Relaxed structures: SrSn2As2

One point defect at a time was put into strained SrSn2As2: As vacancy; Sn interstitial. The perfect cell has 35 atoms. Its lattice was held, and the atoms relaxed.

SrSn2As2 (R-3m), under +1.6% of biaxial strain in the (0001) plane, relaxed in PBEsol (VASP):
{"group": "R-3m", "cell": {"a": 4.287, "c": 26.006}, "sites": [["As", "6c", 0, 0, 0.4068], ["Sn", "6c", 0, 0, 0.2084], ["Sr", "3a", 0, 0, 0]]}

A neutral As vacancy in SrSn2As2 (R-3m), under +1.6% of biaxial strain in the (0001) plane, 35-atom cell, relaxed in PBEsol (VASP):
{"group": "R3", "cell": {"a": 11.342, "c": 26.006}, "sites": [["As", "3a", 0, 0, 0.4495], ["As", "9b", 0.045, 0.8094, 0.9317], ["As", "9b", 0.049, 0.8121, 0.1184], ["As", "9b", 0.1399, 0.4293, 0.4492], ["As", "9b", 0.144, 0.4296, 0.2657], ["Sn", "3a", 0, 0, 0.0669], ["Sn", "3a", 0, 0, 0.65], ["Sn", "9b", 0.0366, 0.7952, 0.7306], ["Sn", "9b", 0.0445, 0.8155, 0.3106], ["Sn", "9b", 0.14, 0.4304, 0.6498], ["Sn", "9b", 0.1408, 0.4283, 0.0659], ["Sr", "3a", 0, 0, 0.856], ["Sr", "9b", 0.0476, 0.8098, 0.5245], ["Sr", "9b", 0.1396, 0.4237, 0.8581]]}

A neutral Sn interstitial in SrSn2As2 (R-3m), under +1.6% of biaxial strain in the (0001) plane, 35-atom cell, relaxed in PBEsol (VASP):
36
Lattice="-4.2868 -4.95 8.6686 -2.1434 6.1874 8.6686 -6.4302 1.2375 -8.6686" pbc="T T T"
Sn -6.328 1.313 -3.006
As -6.455 -1.232 -1.839
As -4.167 2.509 -1.827
As -8.331 2.63 -1.445
Sr -8.676 -0.033 0.054
Sr -4.364 -0.015 0.072
Sr -6.23 3.849 0.112
As -8.876 -2.567 1.933
As -2.252 1.221 1.872
As -6.558 1.279 1.91
As -8.535 4.802 1.925
Sn -2.08 -1.453 3.133
Sn -6.61 -1.325 3.051
Sn -4.52 2.608 3.172
Sn -10.887 -1.3 3.302
Sn -8.637 2.41 3.315
Sn -6.565 6.206 3.34
Sn -2.901 0.796 4.856
Sn -6.469 -3.832 5.483
Sn -5.288 -0.54 5.537
Sn -8.741 0.007 5.479
Sn -6.53 3.665 5.483
Sn -10.734 3.782 5.499
Sn -2.131 3.793 5.608
As -10.756 1.36 6.827
As -4.42 4.872 6.793
As -4.368 -2.641 6.91
As -6.701 1.264 6.922
Sr -4.355 2.393 8.693
Sr -2.322 6.045 8.72
Sr -6.475 -1.221 8.85
Sr -8.707 2.553 8.802
As -6.426 3.617 10.626
As -4.339 -0.034 10.692
As -8.589 0.153 10.749
Sn -6.393 1.254 12.048
